Cubic SnSiSe4 from first principles

SnSiSe4 was modelled from SnSiO4 (F-43m; itself made from SiO2 by substitution) by replacing O by Se.

Quantum ESPRESSO relaxed the cell in PBE, with SPMS 1.0 norm-conserving PBE pseudopotentials, cutoffs of 80 Ry for the orbitals and 320 Ry for the density, and Gaussian smearing of 0.1 eV. A copy was also relaxed with the machine-learned potential MACE-MPA-0 and r2SCAN (VASP).

Computing times, on virtual CPUs of a shared server
Method | k-points | One run
PBE (Quantum ESPRESSO) | 6×6×6 | 2.8 min on 6 CPUs
r2SCAN (VASP) | 6×6×6 | not given
MACE-MPA-0 | n/a | under 1 s on 1 CPU
One run is the wall time to compute the 6-atom cell from scratch, at fixed geometry with those k-points, plus any analysis of its bands, orbitals and charges, which differs between methods.

A machine-learned potential finds that this structure, once disturbed, distorts and gains at least 613 meV per atom. The density of states is a broadened average over interpolated bands, and can be 20% or more from the value at the Fermi level itself.

The crystal is cubic (F-43m). Its primitive cell in extended XYZ format, in Å:
6
Lattice="0 5.7645 5.7645 5.7645 0 5.7645 5.7645 5.7645 0" pbc="T T T"
Se 4.45 4.45 4.45
Se 4.45 7.079 7.079
Se 7.079 4.45 7.079
Se 7.079 7.079 4.45
Si 5.764 5.764 5.764
Sn 2.882 2.882 2.882

Formation energy (eV/atom): PBE gives 0.227, MACE-MPA-0 gives 0.148
Volume per atom (Å³): PBE gives 63.85, MACE-MPA-0 gives 65.35, r2SCAN gives 59.60
Density of states at E_F (states/eV per atom): PBE gives 1.86, r2SCAN gives 1.35
Highest phonon at Γ (cm⁻¹): MACE-MPA-0 gives 310

It has no band gap in PBE, and the states at the Fermi level are mainly Se p.

At 0 K, local-orbital revPBE in the program SIESTA finds it unstable, with imaginary vibration at the zone centre (down to 74i cm⁻¹). In PBE it is unstable against its elements.